Relaxed structures: BaAl2ZrO6

Hydrostatic pressure was applied to BaAl2ZrO6. The atoms and the lattice relaxed at each pressure.

BaAl2ZrO6 (R32), unstable to distortion according to a learned potential, relaxed in PBEsol:
{"group": "R32", "cell": {"a": 5.334, "c": 13.082}, "sites": [["Al", "6c", 0, 0, 0.2542], ["Ba", "3a", 0, 0, 0], ["O", "9d", 0, 0.4653, 0], ["O", "9e", 0, 0.6129, 0.5], ["Zr", "3b", 0, 0, 0.5]]}

BaAl2ZrO6 (R32), at 2 GPa, relaxed in PBEsol:
{"group": "R32", "cell": {"a": 5.316, "c": 13.021}, "sites": [["Al", "6c", 0, 0, 0.2538], ["Ba", "3a", 0, 0, 0], ["O", "9d", 0, 0.4656, 0], ["O", "9e", 0, 0.6117, 0.5], ["Zr", "3b", 0, 0, 0.5]]}

BaAl2ZrO6 (R32), at 4 GPa, relaxed in PBEsol:
{"group": "R32", "cell": {"a": 5.3, "c": 12.962}, "sites": [["Al", "6c", 0, 0, 0.2535], ["Ba", "3a", 0, 0, 0], ["O", "9d", 0, 0.4658, 0], ["O", "9e", 0, 0.6107, 0.5], ["Zr", "3b", 0, 0, 0.5]]}

BaAl2ZrO6 (R32), at 6 GPa, relaxed in PBEsol:
{"group": "R32", "cell": {"a": 5.284, "c": 12.907}, "sites": [["Al", "6c", 0, 0, 0.2532], ["Ba", "3a", 0, 0, 0], ["O", "9d", 0, 0.466, 0], ["O", "9e", 0, 0.6097, 0.5], ["Zr", "3b", 0, 0, 0.5]]}
